Trigonal HfSnPtSe6 from first principles

This crystal was derived from HfSnPtS6 (P312; itself made from SnS2 by substitution) by replacing S by Se.

r2SCAN+rVV10: meta-GGA DFT (our DFT code), gave the structure
HSE06: hybrid DFT (our DFT code), at the r2SCAN+rVV10 geometry
rVV10: plane-wave DFT (our DFT code), relaxed for itself

Computing times, on virtual CPUs of a shared AMD EPYC server
Method | k-points | One run
r2SCAN+rVV10 (our DFT code) | 5×5×4 | 87 s on 1 CPU
r2SCAN+rVV10 (VASP) | 5×5×4 | not given
rVV10 (our DFT code) | 5×5×4 | 59 s on 1 CPU
r2SCAN (VASP) | 5×5×4 | not given
HSE06 (our DFT code) | 3×3×2 | 71 s on 1 CPU
r2SCANh (our DFT code) | 3×3×2 | 43 s on 2 CPUs
One run is the wall time to compute the 9-atom cell from scratch, at fixed geometry with those k-points, plus any analysis of its bands, orbitals and charges, which differs between methods.

Spin-orbit coupling is left out of the properties listed below, though the crystal holds Pt.

data_HfSnPtSe6
_symmetry_space_group_name_H-M 'P312'
_symmetry_Int_Tables_number 149
_cell_length_a 6.469
_cell_length_b 6.469
_cell_length_c 6.284
_cell_angle_alpha 90
_cell_angle_beta 90
_cell_angle_gamma 120
loop_
_atom_site_label
_atom_site_fract_x
_atom_site_fract_y
_atom_site_fract_z
Se1 0.0015 0.3143 0.2418
Sn1 0.6667 0.3333 0
Hf1 0.3333 0.6667 0
Pt1 0 0 0

At 0 K, r2SCAN+rVV10 finds no imaginary vibration at the zone centre, though rVV10 finds it unstable, with imaginary vibration at the zone centre (down to 27i cm⁻¹).

Property | r2SCAN+rVV10 | HSE06 | rVV10
Band gap (eV) | 0.97 | 1.33 | 0.17
Formation energy (eV/atom) | −0.741 | n/a | −0.576
Volume per atom (Å³) | 25.30 | n/a | 25.89
Harmonic-mean electron mass (m_e) | 0.635 | n/a | n/a
Harmonic-mean hole mass (m_e) | 0.93 | n/a | n/a

In r2SCAN+rVV10 the gap is indirect; the valence edge is mainly Se p; the conduction edge is mainly Hf d, Se p and Sn s. VdW-DF-cx in the program VASP disagrees on the harmonic-mean hole mass, giving 0.41 m_e. BEEF-vdW in the program VASP disagrees on the harmonic-mean hole mass, giving 0.42 m_e.